Tm3Gd2Rh4Pd2 (Pbam)

The starting structure is that of Tm5Pd2In4 (Pbam), with the Tm on one of its sites replaced by Gd, and In replaced by Rh.

VASP relaxed the atoms and the lattice in PBE+U, with PBE PAW potentials (Rh_pv, Pd, Gd, Tm_3), a 520 eV cutoff, Gaussian smearing of 0.1 eV, U = 6 eV on Gd f and 4×2×8 k-points along the computed cell's own vectors. The spins are collinear and spin–orbit coupling is left out, so no moment has an orbital part. An atom's moment is the part within a sphere round it, so the atoms' moments needn't add up to the cell's. In a test, a search of spin orders like the one below ended with antiparallel spins for three in four known antiferromagnets, and with parallel ones for seven in eight ferromagnets.

Computing times, on virtual CPUs of a shared server
Method | k-points | Work | Runs | Total CPU time
PBE+U (VASP) | 4×2×8 | 1 cell of 22 atoms, relaxed | 5 | 88 h
A total includes any relaxation, mostly from another method's geometry, and further runs for band edges, spin states, other properties or references, whose cells and meshes can differ.

The atoms moved far, or the cell changed much in shape, as it relaxed. So its bonds may not be those of the starting structure. The 4f electrons of Tm are frozen in the core, as in Tm³⁺, so no computed moment includes theirs. By Hund's rules the free ion has 7 μB, from spin and orbit together, and a crystal's field can lower that. The PBE+U formation energy is against the pure elements, each relaxed by the same method, and has no fitted corrections. In a test on known compounds, such values lay typically 0.05 eV per atom from measured enthalpies, and over 0.18 in one case of ten. It doesn't show whether the crystal is stable against other compounds.

The crystal is orthorhombic (Pbam). Its 22-atom cell in POSCAR format:
Tm3Gd2Rh4Pd2
1.0
7.3706 0 0
0 16.8853 0
0 0 3.5875
Rh Pd Gd Tm
8 4 4 6
Direct
0.7105 0.9507 0.5
0.2895 0.0493 0.5
0.7895 0.4507 0.5
0.2105 0.5493 0.5
0.6055 0.6258 0.5
0.3945 0.3742 0.5
0.8945 0.1258 0.5
0.1055 0.8742 0.5
0.4557 0.2124 0.5
0.5443 0.7876 0.5
0.0443 0.7124 0.5
0.9557 0.2876 0.5
0.5998 0.0912 0
0.4002 0.9088 0
0.9002 0.5912 0
0.0998 0.4088 0
0.5 0.5 0
0 0 0
0.6604 0.3146 0
0.3396 0.6854 0
0.8396 0.8146 0
0.1604 0.1854 0

Spin moments in μB, without the 4f electrons of Tm, in the same order of atoms:
PBE+U: −0.07 −0.07 −0.07 −0.07 −0.04 −0.04 −0.04 −0.04 −0.01 −0.01 −0.01 −0.01 6.91 6.91 6.91 6.91 0.01 0.01 0.00 0.00 0.00 0.00

Property | Method and value
Net spin moment of the 22-atom cell, without the 4f electrons of Tm | PBE+U gives 28.46 μB
Formation energy | PBE+U gives −0.785 eV/atom
Volume | PBE+U gives 20.29 Å³ per atom

In PBE+U the state given has parallel spins, and no gap or one of under 0.1 eV. Its spins started with sizes of 7 μB on Gd. The crystal was first relaxed from a start with parallel spins, and two other patterns of signs were then tried at that geometry. The first state is the one given. The nearest other had antiparallel spins that cancel, and lay within 1 meV per atom of Gd of it, above or below. So small a difference leaves the true order open. The relaxation kept the symmetry of the atoms and their starting spins. Any distortions of under 0.02 Å were then averaged out.